Relaxed structures: Li2MnSiO4

Biaxial strain was applied to Li2MnSiO4 in the (100) plane. Positive strain is tensile. Indices refer to the conventional cell of the ordered crystal (Fmm2). The atoms and the rest of the lattice relaxed, so that the only stress is the imposed one.

Li2MnSiO4 (Fmm2), -1% biaxial strain in the (100) plane, spin-polarized, relaxed in PBEsol (VASP):
{"group": "Fmm2", "cell": {"a": 6.186, "b": 6.286, "c": 8.415}, "sites": [["Li", "8b", 0.25, 0.25, 0.2494], ["Mn", "4a", 0, 0, 0.4972], ["O", "8c", 0, 0.2134, 0.8862], ["O", "8d", 0.2154, 0, 0.1157], ["Si", "4a", 0, 0, 0.0002]]}

Li2MnSiO4 (Fmm2), -0.5% biaxial strain in the (100) plane, spin-polarized, relaxed in PBEsol (VASP):
{"group": "Fmm2", "cell": {"a": 6.217, "b": 6.262, "c": 8.457}, "sites": [["Li", "8b", 0.25, 0.25, 0.2497], ["Mn", "4a", 0, 0, 0.499], ["O", "8c", 0, 0.2139, 0.886], ["O", "8d", 0.2147, 0, 0.1148], ["Si", "4a", 0, 0, 0]]}

Li2MnSiO4 (Fmm2), +0.5% biaxial strain in the (100) plane, spin-polarized, relaxed in PBEsol (VASP):
{"group": "Fmm2", "cell": {"a": 6.216, "b": 6.279, "c": 8.542}, "sites": [["Li", "8b", 0.25, 0.25, 0.2498], ["Mn", "4a", 0, 0, 0.4978], ["O", "8c", 0, 0.2134, 0.887], ["O", "8d", 0.2149, 0, 0.1142], ["Si", "4a", 0, 0, 0.0003]]}

Li2MnSiO4 (Fmm2), +1% biaxial strain in the (100) plane, spin-polarized, relaxed in PBEsol (VASP):
{"group": "Fmm2", "cell": {"a": 6.195, "b": 6.311, "c": 8.585}, "sites": [["Li", "8b", 0.25, 0.25, 0.2495], ["Mn", "4a", 0, 0, 0.4964], ["O", "8c", 0, 0.2128, 0.8879], ["O", "8d", 0.2154, 0, 0.1142], ["Si", "4a", 0, 0, 0.0004]]}

Li2MnSiO4 (Fmm2), +1% biaxial strain in the (100) plane, other dimensions held, spin-polarized, relaxed in PBEsol (VASP):
{"group": "Fmm2", "cell": {"a": 6.239, "b": 6.311, "c": 8.585}, "sites": [["Li", "8b", 0.25, 0.25, 0.2497], ["Mn", "4a", 0, 0, 0.4977], ["O", "8c", 0, 0.2131, 0.8878], ["O", "8d", 0.2147, 0, 0.1135], ["Si", "4a", 0, 0, 0.0003]]}
